Crystal record: La2Ru2Al (C2/c)

The starting structure is a calculated one from the Alexandria database (agm003400497).

Method
Our DFT code relaxed the cell in r2SCAN, with our DFT code's soft PAW datasets, plane waves to 500 eV, Gaussian smearing of 0.1 eV. A copy was also relaxed with the hybrid HSE06 (our DFT code), PBEsol (our DFT code) and the machine-learned potential MACE-MPA-0.

Computing times, on virtual CPUs of a shared AMD EPYC server
Method | k-points | One run
r2SCAN (our DFT code) | 7×7×5 | 2 min on 1 CPU
PBEsol (our DFT code) | 7×7×5 | 75 s on 1 CPU
r2SCAN+SOC (our DFT code) | 7×7×5 | 1.9 min on 4 CPUs
TM (VASP) | 7×7×5 | not given
HSE06 (our DFT code) | 7×7×5 | 75 s on 8 CPUs
MACE-MPA-0 | n/a | under 1 s on 1 CPU
One run is the wall time to compute the 10-atom cell from scratch, at fixed geometry with those k-points, plus any analysis of its bands, orbitals and charges, which differs between methods.

HSE06 tends to make a metal's bands too wide and its moments too large, so a GGA is often nearer to measurement. The density of states is a broadened average over interpolated bands, and can be 20% or more from the value at the Fermi level itself.

Structure
{"space_group": "C2/c (No. 15)", "abc_angstrom": [10.206, 5.955, 7.85], "angles": [90, 111.07, 90], "sites": [["Al", "4e", 0, 0.4183, 0.25], ["Ru", "8f", 0.1363, 0.3432, 0.0336], ["La", "8f", 0.1527, 0.1371, 0.6602]]}

Properties
Property | r2SCAN | HSE06 | PBEsol | MACE-MPA-0
Formation energy (eV/atom) | −0.440 | −0.488 | −0.362 | −0.426
Volume per atom (Å³) | 22.26 | 22.03 | 21.33 | 22.18
Bulk modulus (GPa) | 84 | n/a | 93 | 84
Density of states within 0.4 eV of E_F (states/eV per atom) | 0.54 | 0.38 | 0.62 | n/a
Shear modulus (GPa) | 30 | n/a | 25 | 17
Debye temperature from elasticity (K) | 237 | n/a | 215 | 182

It has no band gap in r2SCAN, and the states at the Fermi level are mainly Ru d and La d. It has none in HSE06 either.

Stability
At 0 K, PBEsol finds no imaginary vibration at the zone centre.